Relaxed structures: TaNb3P4

In TaNb3P4, one Ta atom in 4 (site 2 of 2) was replaced by Zr or W. All runs used one cell of 32 atoms, in which the atoms and the lattice relaxed.

TaNb3P4 (Cm), relaxed in r2SCAN:
{"group": "Cm", "cell": {"a": 11.909, "b": 3.336, "c": 13.343, "beta": 106.27}, "sites": [["Nb", "2a", 0.0002, 0.5, 0.3751], ["Nb", "2a", 0.0004, 0.5, 0.6253], ["Nb", "2a", 0.2501, 0, 0.4373], ["Nb", "2a", 0.2502, 0, 0.1868], ["Nb", "2a", 0.2503, 0, 0.688], ["Nb", "2a", 0.4997, 0, 0.8748], ["P", "2a", 0.1666, 0.5, 0.0414], ["P", "2a", 0.1671, 0.5, 0.2914], ["P", "2a", 0.1675, 0.5, 0.7925], ["P", "2a", 0.1676, 0.5, 0.542], ["P", "2a", 0.4166, 0.5, 0.9794], ["P", "2a", 0.4173, 0.5, 0.7292], ["P", "2a", 0.4174, 0.5, 0.4795], ["P", "2a", 0.4176, 0.5, 0.2291], ["Ta", "2a", 0.0002, 0.5, 0.125], ["Ta", "2a", 0.25, 0, 0.938]]}

TaNb3P4 (Cm), relaxed in PBEsol:
{"group": "Cm", "cell": {"a": 11.763, "b": 3.318, "c": 13.27, "beta": 106.39}, "sites": [["Nb", "2a", 0.0001, 0.5, 0.6251], ["Nb", "2a", 0.2498, 0, 0.4374], ["Nb", "2a", 0.2499, 0, 0.187], ["Nb", "2a", 0.25, 0, 0.6878], ["Nb", "2a", 0.4996, 0, 0.8746], ["Nb", "2a", 0.4999, 0, 0.3752], ["P", "2a", 0.167, 0.5, 0.0416], ["P", "2a", 0.1675, 0.5, 0.2917], ["P", "2a", 0.1676, 0.5, 0.7922], ["P", "2a", 0.1679, 0.5, 0.542], ["P", "2a", 0.4171, 0.5, 0.9792], ["P", "2a", 0.4176, 0.5, 0.7292], ["P", "2a", 0.4176, 0.5, 0.4795], ["P", "2a", 0.4177, 0.5, 0.2295], ["Ta", "2a", 0.2497, 0, 0.9378], ["Ta", "2a", 0.4999, 0, 0.125]]}

TaNb3P4 (Cm), relaxed in HSE12s:
{"group": "Cm", "cell": {"a": 11.811, "b": 3.316, "c": 13.26, "beta": 106.3}, "sites": [["Nb", "2a", 0.0002, 0.5, 0.3754], ["Nb", "2a", 0.0003, 0.5, 0.6251], ["Nb", "2a", 0.2501, 0, 0.1871], ["Nb", "2a", 0.2501, 0, 0.4375], ["Nb", "2a", 0.2503, 0, 0.6878], ["Nb", "2a", 0.4998, 0, 0.8745], ["P", "2a", 0.1667, 0.5, 0.0417], ["P", "2a", 0.1673, 0.5, 0.7918], ["P", "2a", 0.1674, 0.5, 0.2918], ["P", "2a", 0.1676, 0.5, 0.542], ["P", "2a", 0.417, 0.5, 0.9789], ["P", "2a", 0.4173, 0.5, 0.2297], ["P", "2a", 0.4174, 0.5, 0.729], ["P", "2a", 0.4174, 0.5, 0.4795], ["Ta", "2a", 0.0001, 0.5, 0.1252], ["Ta", "2a", 0.2499, 0, 0.9377]]}

TaNb3P4 (Cm), relaxed in HSE06:
{"group": "Cm", "cell": {"a": 11.824, "b": 3.32, "c": 13.277, "beta": 106.31}, "sites": [["Nb", "2a", 0.0001, 0.5, 0.3753], ["Nb", "2a", 0.0003, 0.5, 0.6251], ["Nb", "2a", 0.25, 0, 0.1871], ["Nb", "2a", 0.2501, 0, 0.4375], ["Nb", "2a", 0.2502, 0, 0.6878], ["Nb", "2a", 0.4998, 0, 0.8745], ["P", "2a", 0.1667, 0.5, 0.0416], ["P", "2a", 0.1673, 0.5, 0.7919], ["P", "2a", 0.1674, 0.5, 0.2918], ["P", "2a", 0.1677, 0.5, 0.542], ["P", "2a", 0.417, 0.5, 0.979], ["P", "2a", 0.4173, 0.5, 0.2297], ["P", "2a", 0.4174, 0.5, 0.7291], ["P", "2a", 0.4174, 0.5, 0.4795], ["Ta", "2a", 0.0001, 0.5, 0.1252], ["Ta", "2a", 0.2499, 0, 0.9377]]}

Zr substituting for Ta (site 2 of 2) in TaNb3P4 (Cm), 1 in 4, relaxed in r2SCAN:
32
Lattice="-5.9901 1.6708 -0.0043 0.0001 6.6835 0 -2.2394 -1.671 -12.8622" pbc="T T T"
P -6.348 1.663 -12.361
P -6.395 5.02 -12.332
Zr -2.704 0.001 -11.255
Ta -2.717 3.34 -11.259
Nb -5.937 3.355 -10.45
Nb -5.931 -0.013 -10.448
P -4.118 1.702 -9.882
P -4.112 4.981 -9.881
P -7.309 1.669 -9.067
P -7.335 5.015 -9.118
Nb -3.642 0.001 -8.02
Nb -3.653 3.341 -8.014
Nb -6.869 3.344 -7.225
Nb -6.866 6.681 -7.227
P -5.027 1.671 -6.687
P -5.029 5.012 -6.69
P -2.261 0 -5.888
P -2.266 3.341 -5.884
Nb -4.577 3.342 -4.819
Nb -4.575 6.683 -4.826
Nb -1.814 1.671 -4.014
Nb -1.816 5.013 -4.019
P -5.963 1.67 -3.494
P -5.963 5.013 -3.495
P -3.2 3.34 -2.684
P -3.203 6.685 -2.688
Nb -5.514 3.341 -1.628
Nb -5.521 6.684 -1.639
Ta -2.757 1.669 -0.821
Ta -2.764 5.014 -0.822
P -0.925 3.371 -0.311
P -0.929 6.654 -0.308

Zr substituting for Ta (site 2 of 2) in TaNb3P4 (Cm), 1 in 4, relaxed in PBEsol:
32
Lattice="-5.9118 1.661 0.0087 0 6.644 0.0001 -2.1823 -1.6612 -12.7782" pbc="T T T"
P -6.237 1.653 -12.263
P -6.282 4.99 -12.239
Zr -2.649 0.001 -11.18
Ta -2.663 3.321 -11.184
Nb -5.835 -0.01 -10.368
Nb -5.841 3.333 -10.372
P -4.041 1.687 -9.809
P -4.035 4.956 -9.809
P -7.191 1.66 -8.997
P -7.217 4.985 -9.042
Nb -3.581 0 -7.964
Nb -3.591 3.321 -7.958
Nb -6.768 3.325 -7.166
Nb -6.765 6.641 -7.167
P -4.946 1.661 -6.636
P -4.947 4.983 -6.638
P -2.217 0 -5.847
P -2.221 3.322 -5.843
Nb -4.51 3.322 -4.783
Nb -4.509 6.644 -4.788
Nb -1.784 1.661 -3.989
Nb -1.786 4.983 -3.992
P -5.874 1.661 -3.459
P -5.874 4.983 -3.46
P -3.151 3.321 -2.663
P -3.152 6.645 -2.668
Nb -5.44 3.321 -1.606
Nb -5.445 6.644 -1.617
Ta -2.72 1.658 -0.814
Ta -2.727 4.985 -0.813
P -0.904 3.347 -0.305
P -0.907 6.619 -0.303

Zr substituting for Ta (site 2 of 2) in TaNb3P4 (Cm), 1 in 4, relaxed in HSE12s:
32
Lattice="-5.9393 1.6605 -0.0009 0.0001 6.6422 0 -2.2132 -1.6605 -12.7749" pbc="T T T"
P -6.291 1.653 -12.27
P -6.334 4.989 -12.243
Zr -2.678 0.002 -11.176
Ta -2.688 3.32 -11.18
Nb -5.877 -0.013 -10.373
Nb -5.883 3.335 -10.375
P -4.082 1.69 -9.808
P -4.075 4.952 -9.806
P -7.243 1.659 -8.999
P -7.266 4.984 -9.046
Nb -3.608 0.001 -7.963
Nb -3.619 3.32 -7.956
Nb -6.807 3.323 -7.171
Nb -6.804 6.64 -7.174
P -4.982 1.661 -6.64
P -4.983 4.981 -6.643
P -2.237 0 -5.847
P -2.243 3.321 -5.843
Nb -4.537 3.321 -4.786
Nb -4.534 6.642 -4.794
Nb -1.795 1.661 -3.989
Nb -1.797 4.982 -3.994
P -5.909 1.66 -3.469
P -5.909 4.982 -3.47
P -3.171 3.32 -2.672
P -3.174 6.643 -2.677
Nb -5.464 3.32 -1.616
Nb -5.471 6.643 -1.629
Ta -2.733 1.658 -0.816
Ta -2.74 4.983 -0.817
P -0.91 3.349 -0.312
P -0.914 6.614 -0.309

Zr substituting for Ta (site 2 of 2) in TaNb3P4 (Cm), 1 in 4, relaxed in HSE06:
32
Lattice="-5.9452 1.6626 -0.0004 0.0001 6.6506 0 -2.2144 -1.6627 -12.7909" pbc="T T T"
P -6.296 1.655 -12.284
P -6.339 4.995 -12.258
Zr -2.68 0.001 -11.19
Ta -2.69 3.324 -11.194
Nb -5.883 -0.013 -10.386
Nb -5.888 3.339 -10.388
P -4.084 1.692 -9.821
P -4.077 4.959 -9.819
P -7.272 4.99 -9.057
P -7.249 1.661 -9.011
Nb -3.611 0.001 -7.973
Nb -3.623 3.324 -7.967
Nb -6.814 3.328 -7.18
Nb -6.811 6.648 -7.182
P -4.987 4.987 -6.651
P -4.986 1.663 -6.648
P -2.239 0 -5.854
P -2.245 3.325 -5.85
Nb -4.541 3.325 -4.792
Nb -4.539 6.65 -4.799
Nb -1.797 1.663 -3.994
Nb -1.799 4.988 -3.998
P -5.914 1.662 -3.473
P -5.914 4.989 -3.473
P -3.173 3.324 -2.674
P -3.176 6.652 -2.679
Nb -5.471 3.325 -1.618
Nb -5.477 6.651 -1.63
Ta -2.736 1.66 -0.816
Ta -2.742 4.99 -0.817
P -0.91 3.353 -0.311
P -0.914 6.623 -0.308

W substituting for Ta (site 2 of 2) in TaNb3P4 (Cm), 1 in 4, relaxed in r2SCAN:
32
Lattice="-5.9347 1.6668 0.0029 0 6.6674 0.0001 -2.2034 -1.667 -12.7795" pbc="T T T"
P -6.333 1.667 -12.234
P -6.312 5 -12.244
W -2.665 -0.002 -11.18
Ta -2.663 3.335 -11.18
Nb -5.863 0.011 -10.394
Nb -5.863 3.323 -10.399
P -4.015 1.651 -9.871
P -4.021 5.017 -9.871
P -7.241 1.668 -9.079
P -7.228 4.999 -9.059
Nb -3.601 -0.001 -8.001
Nb -3.589 3.334 -8.002
Nb -6.804 3.332 -7.197
Nb -6.806 6.669 -7.197
P -4.972 1.667 -6.658
P -4.971 5.001 -6.657
P -2.241 0 -5.857
P -2.236 3.334 -5.857
Nb -4.533 3.333 -4.788
Nb -4.534 6.667 -4.785
Nb -1.806 1.667 -3.985
Nb -1.804 5 -3.984
P -5.908 1.667 -3.452
P -5.908 5 -3.452
P -3.18 3.336 -2.642
P -3.176 6.665 -2.64
Nb -5.479 3.334 -1.586
Nb -5.469 6.667 -1.579
Ta -2.741 1.668 -0.783
Ta -2.741 4.999 -0.776
P -0.914 3.318 -0.238
P -0.913 6.683 -0.239

W substituting for Ta (site 2 of 2) in TaNb3P4 (Cm), 1 in 4, relaxed in PBEsol:
32
Lattice="-5.8638 1.6578 0.0136 0 6.6314 0 -2.154 -1.6579 -12.6965" pbc="T T T"
P -6.21 4.972 -12.155
P -6.232 1.659 -12.147
W -2.617 -0.002 -11.106
Ta -2.613 3.317 -11.105
Nb -5.779 0.009 -10.32
Nb -5.779 3.306 -10.323
P -3.952 1.644 -9.797
P -3.958 4.988 -9.798
P -7.135 1.659 -9.003
P -7.121 4.972 -8.984
Nb -3.547 -0.001 -7.943
Nb -3.536 3.316 -7.945
Nb -6.712 3.314 -7.14
Nb -6.714 6.633 -7.14
P -4.897 1.658 -6.605
P -4.896 4.973 -6.604
P -2.2 0 -5.815
P -2.196 3.316 -5.816
Nb -4.474 3.316 -4.752
Nb -4.475 6.631 -4.75
Nb -1.78 1.658 -3.959
Nb -1.778 4.974 -3.958
P -5.828 1.658 -3.42
P -5.828 4.973 -3.42
P -3.133 3.318 -2.625
P -3.13 6.63 -2.623
Nb -5.412 3.316 -1.57
Nb -5.403 6.631 -1.563
Ta -2.709 1.659 -0.774
Ta -2.709 4.972 -0.769
P -0.896 3.302 -0.238
P -0.895 6.646 -0.24

W substituting for Ta (site 2 of 2) in TaNb3P4 (Cm), 1 in 4, relaxed in HSE12s:
32
Lattice="-5.8823 1.6568 0.0072 0 6.6273 0.0001 -2.1746 -1.657 -12.6933" pbc="T T T"
P -6.246 4.969 -12.154
P -6.269 1.658 -12.144
W -2.634 -0.002 -11.101
Ta -2.632 3.315 -11.101
Nb -5.807 0.011 -10.318
Nb -5.805 3.302 -10.323
P -3.976 1.639 -9.797
P -3.982 4.988 -9.798
P -7.169 1.658 -9.01
P -7.156 4.969 -8.988
Nb -3.565 -0.001 -7.944
Nb -3.552 3.314 -7.945
Nb -6.74 3.312 -7.142
Nb -6.741 6.629 -7.143
P -4.924 1.656 -6.61
P -4.922 4.971 -6.609
P -2.217 0 -5.817
P -2.212 3.314 -5.817
Nb -4.491 3.314 -4.756
Nb -4.493 6.627 -4.752
Nb -1.787 1.657 -3.96
Nb -1.785 4.97 -3.959
P -5.852 1.657 -3.426
P -5.853 4.97 -3.425
P -3.15 3.316 -2.631
P -3.146 6.625 -2.628
Nb -5.427 3.314 -1.575
Nb -5.417 6.627 -1.566
Ta -2.716 1.658 -0.779
Ta -2.716 4.969 -0.771
P -0.899 3.296 -0.239
P -0.898 6.645 -0.24

W substituting for Ta (site 2 of 2) in TaNb3P4 (Cm), 1 in 4, relaxed in HSE06:
32
Lattice="-5.8882 1.6591 0.008 0 6.6367 0.0001 -2.1752 -1.6594 -12.7111" pbc="T T T"
P -6.273 1.66 -12.162
P -6.25 4.976 -12.171
W -2.636 -0.002 -11.117
Ta -2.634 3.319 -11.117
Nb -5.811 0.011 -10.332
Nb -5.811 3.307 -10.337
P -3.979 1.642 -9.81
P -3.985 4.994 -9.811
P -7.175 1.661 -9.021
P -7.162 4.976 -9
Nb -3.568 -0.001 -7.955
Nb -3.555 3.319 -7.955
Nb -6.746 3.317 -7.152
Nb -6.747 6.638 -7.152
P -4.927 1.659 -6.618
P -4.926 4.978 -6.617
P -2.218 0 -5.824
P -2.213 3.318 -5.825
Nb -4.495 3.318 -4.762
Nb -4.497 6.637 -4.758
Nb -1.789 1.659 -3.966
Nb -1.787 4.977 -3.964
P -5.857 1.66 -3.43
P -5.858 4.977 -3.429
P -3.152 3.321 -2.634
P -3.149 6.635 -2.631
Nb -5.433 3.319 -1.576
Nb -5.423 6.636 -1.568
Ta -2.719 1.66 -0.779
Ta -2.719 4.976 -0.772
P -0.9 3.302 -0.24
P -0.899 6.653 -0.241
